Computed properties of Au4NI (I-4m2)

Au4NI was derived from Au4NCl (I-4; itself made from Cu2S by substitution) by replacing Cl by I.

The geometry is from r2SCAN (VASP, 520 eV cutoff) under symmetry constraints. Values from PBEsol (Quantum ESPRESSO) and the machine-learned potential PET-MAD-S 1.6 follow a separate relaxation.

Computing times, on virtual CPUs of a shared Intel Xeon server
Method | k-points | One run
r2SCAN (VASP) | 10×10×10 | not given
r2SCAN (GPAW) | 10×10×10 | 5.2 min on 8 CPUs
PBEsol (Quantum ESPRESSO) | 10×10×10 | not given
PET-MAD-S 1.6 | n/a | under 1 s on 1 CPU
One run is the wall time to compute the 6-atom cell from scratch, at fixed geometry with those k-points, plus any analysis of its bands, orbitals and charges, which differs between methods.

The formation energy's elemental references include the I2 molecule. The density of states is a broadened average over interpolated bands, and can be 20% or more from the value at the Fermi level itself.

{"space_group": "I-4m2 (No. 119)", "abc_angstrom": [7.307, 7.307, 4.486], "angles": [90, 90, 90], "sites": [["N", "2d", 0.5, 0, 0.25], ["I", "2b", 0, 0, 0.5], ["Au", "8i", 0, 0.28, 0.0566]]}

Property | r2SCAN | PBEsol | PET-MAD-S 1.6
Formation energy (eV/atom) | 0.551 | 0.527 | 0.555
Volume per atom (Å³) | 19.96 | 19.12 | 19.97
Bulk modulus (GPa) | n/a | n/a | 91
Density of states at E_F (states/eV per atom) | 0.14 | 0.18 | n/a

It has no band gap in r2SCAN.

At 0 K, PET-MAD-S 1.6 finds no imaginary vibration in a supercell of 48 atoms. In r2SCAN it is unstable against its elements.